Relaxed structures: EuCuSb

In EuCuSb, one Sb atom in 8 was replaced by Ge or Pb. All runs used one cell of 24 atoms, in which the atoms and the lattice relaxed.

EuCuSb (P63/mmc), spin-polarized, relaxed in HSE06:
{"group": "P6_3/mmc", "cell": {"a": 4.531, "c": 8.646}, "sites": [["Cu", "2c", "1/3", "2/3", 0.25], ["Eu", "2a", 0, 0, 0], ["Sb", "2d", "1/3", "2/3", 0.75]]}

Ge substituting for Sb in EuCuSb (P63/mmc), 1 in 8, spin-polarized, relaxed in PBEsol:
{"group": "P-6m2", "cell": {"a": 8.81, "c": 8.157}, "sites": [["Cu", "1b", 0, 0, 0.5], ["Cu", "1e", "2/3", "1/3", 0], ["Cu", "3j", 0.1586, 0.3172, 0], ["Cu", "3k", 0.5006, 0.0011, 0.5], ["Eu", "2h", "1/3", "2/3", 0.2486], ["Eu", "6n", 0.326, 0.163, 0.2447], ["Ge", "1a", 0, 0, 0], ["Sb", "1f", "2/3", "1/3", 0.5], ["Sb", "3j", 0.0026, 0.5013, 0], ["Sb", "3k", 0.1672, 0.3344, 0.5]]}

Ge substituting for Sb in EuCuSb (P63/mmc), 1 in 8, spin-polarized, relaxed in r2SCAN:
{"group": "P-6m2", "cell": {"a": 8.89, "c": 8.507}, "sites": [["Cu", "1b", 0, 0, 0.5], ["Cu", "1e", "2/3", "1/3", 0], ["Cu", "3j", 0.1579, 0.3158, 0], ["Cu", "3k", 0.5006, 0.0012, 0.5], ["Eu", "2h", "1/3", "2/3", 0.2486], ["Eu", "6n", 0.3257, 0.1628, 0.2443], ["Ge", "1a", 0, 0, 0], ["Sb", "1f", "2/3", "1/3", 0.5], ["Sb", "3j", 0.0025, 0.5012, 0], ["Sb", "3k", 0.1671, 0.3342, 0.5]]}

Ge substituting for Sb in EuCuSb (P63/mmc), 1 in 8, spin-polarized, relaxed in HSE06:
{"group": "P-6m2", "cell": {"a": 8.972, "c": 8.716}, "sites": [["Cu", "1b", 0, 0, 0.5], ["Cu", "1e", "2/3", "1/3", 0], ["Cu", "3j", 0.1585, 0.317, 0], ["Cu", "3k", 0.5005, 0.001, 0.5], ["Eu", "2h", "1/3", "2/3", 0.2493], ["Eu", "6n", 0.3267, 0.1633, 0.2465], ["Ge", "1a", 0, 0, 0], ["Sb", "1f", "2/3", "1/3", 0.5], ["Sb", "3j", 0.002, 0.501, 0], ["Sb", "3k", 0.1671, 0.3343, 0.5]]}

Pb substituting for Sb in EuCuSb (P63/mmc), 1 in 8, spin-polarized, relaxed in PBEsol:
{"group": "P-6m2", "cell": {"a": 8.901, "c": 8.149}, "sites": [["Cu", "1a", 0, 0, 0], ["Cu", "1f", "2/3", "1/3", 0.5], ["Cu", "3j", 0.0002, 0.5001, 0], ["Cu", "3k", 0.1686, 0.3373, 0.5], ["Eu", "2h", "1/3", "2/3", 0.2513], ["Eu", "6n", 0.333, 0.1665, 0.2507], ["Pb", "1b", 0, 0, 0.5], ["Sb", "1e", "2/3", "1/3", 0], ["Sb", "3j", 0.1671, 0.3341, 0], ["Sb", "3k", 0.5001, 0.0002, 0.5]]}

Pb substituting for Sb in EuCuSb (P63/mmc), 1 in 8, spin-polarized, relaxed in r2SCAN:
{"group": "P-6m2", "cell": {"a": 8.974, "c": 8.532}, "sites": [["Cu", "1a", 0, 0, 0], ["Cu", "1f", "2/3", "1/3", 0.5], ["Cu", "3j", 0.0034, 0.5017, 0], ["Cu", "3k", 0.1667, 0.3333, 0.5], ["Eu", "2h", "1/3", "2/3", 0.2487], ["Eu", "6n", 0.3347, 0.1674, 0.2489], ["Pb", "1e", "2/3", "1/3", 0], ["Sb", "1b", 0, 0, 0.5], ["Sb", "3j", 0.1666, 0.3333, 0], ["Sb", "3k", 0.001, 0.5005, 0.5]]}

Pb substituting for Sb in EuCuSb (P63/mmc), 1 in 8, spin-polarized, relaxed in HSE06:
{"group": "P-6m2", "cell": {"a": 9.054, "c": 8.746}, "sites": [["Cu", "1b", 0, 0, 0.5], ["Cu", "1e", "2/3", "1/3", 0], ["Cu", "3j", 0.169, 0.338, 0], ["Cu", "3k", 0.0003, 0.5002, 0.5], ["Eu", "2h", "1/3", "2/3", 0.2506], ["Eu", "6n", 0.3323, 0.1662, 0.2519], ["Pb", "1a", 0, 0, 0], ["Sb", "1f", "2/3", "1/3", 0.5], ["Sb", "3j", 0.5004, 0.0008, 0], ["Sb", "3k", 0.1672, 0.3343, 0.5]]}
